Relaxed structures: GaAl2PAs2

Films of GaAl2PAs2 with (11-20) faces were cut to different thicknesses. Each has the bulk's composition, and bare surfaces. Indices refer to the conventional cell of the ordered crystal (P3m1). The in-plane lattice was held at the bulk's, and all atoms relaxed.

The (11-20) surface of GaAl2PAs2 (P3m1), 4.0 Å film, relaxed in PBEsol (VASP):
12
Lattice="9.6999 0 0 0 6.8646 0 0 0 14.9817" pbc="T T F"
As 4.177 0.969 6.225
As 0.925 5.533 6.208
P 7.414 3.239 6.392
Ga 3.11 5.883 7.212
Al 6.356 1.346 7.258
Al 9.542 3.623 7.266
Al 9.542 0.191 7.716
Al 6.356 4.779 7.724
Ga 3.11 2.451 7.77
P 7.414 6.671 8.589
As 0.925 2.101 8.773
As 4.177 4.402 8.757

The (11-20) surface of GaAl2PAs2 (P3m1), 5.9 Å film, relaxed in PBEsol (VASP):
18
Lattice="9.6999 0 0 0 6.8646 0 0 0 16.9634" pbc="T T F"
As 4.06 1.176 6.223
As 0.752 5.752 6.233
P 7.276 3.417 6.381
Ga 3.097 5.902 6.848
Al 6.39 1.326 6.921
Al 9.536 3.602 6.894
As 0.935 2.093 8.482
Ga 3.425 2.064 8.482
As 4.176 4.424 8.482
Al 6.66 4.386 8.482
Al 0.08 6.63 8.482
P 7.378 6.698 8.482
Al 6.39 1.326 10.042
Al 9.536 3.602 10.07
Ga 3.097 5.902 10.116
P 7.276 3.417 10.583
As 4.06 1.176 10.741
As 0.752 5.752 10.73

The (11-20) surface of GaAl2PAs2 (P3m1), 7.9 Å film, relaxed in PBEsol (VASP):
24
Lattice="9.6999 0 0 0 6.8646 0 0 0 18.9451" pbc="T T F"
As 4.054 1.18 6.204
As 0.767 5.744 6.186
P 7.27 3.417 6.389
Ga 3.071 5.953 6.942
Al 9.501 3.664 6.996
Al 6.333 1.38 7.056
Al 0.037 6.717 8.331
Ga 3.329 2.159 8.35
Al 6.612 4.464 8.392
As 0.873 2.156 8.547
As 4.146 4.472 8.529
P 7.355 6.746 8.544
As 4.146 1.04 10.416
P 7.355 3.314 10.401
As 0.873 5.589 10.398
Al 6.612 1.031 10.553
Al 0.037 3.285 10.615
Ga 3.329 5.592 10.595
Al 9.501 0.232 11.949
Al 6.333 4.812 11.889
Ga 3.071 2.521 12.003
P 7.27 6.849 12.556
As 4.054 4.613 12.741
As 0.767 2.311 12.759
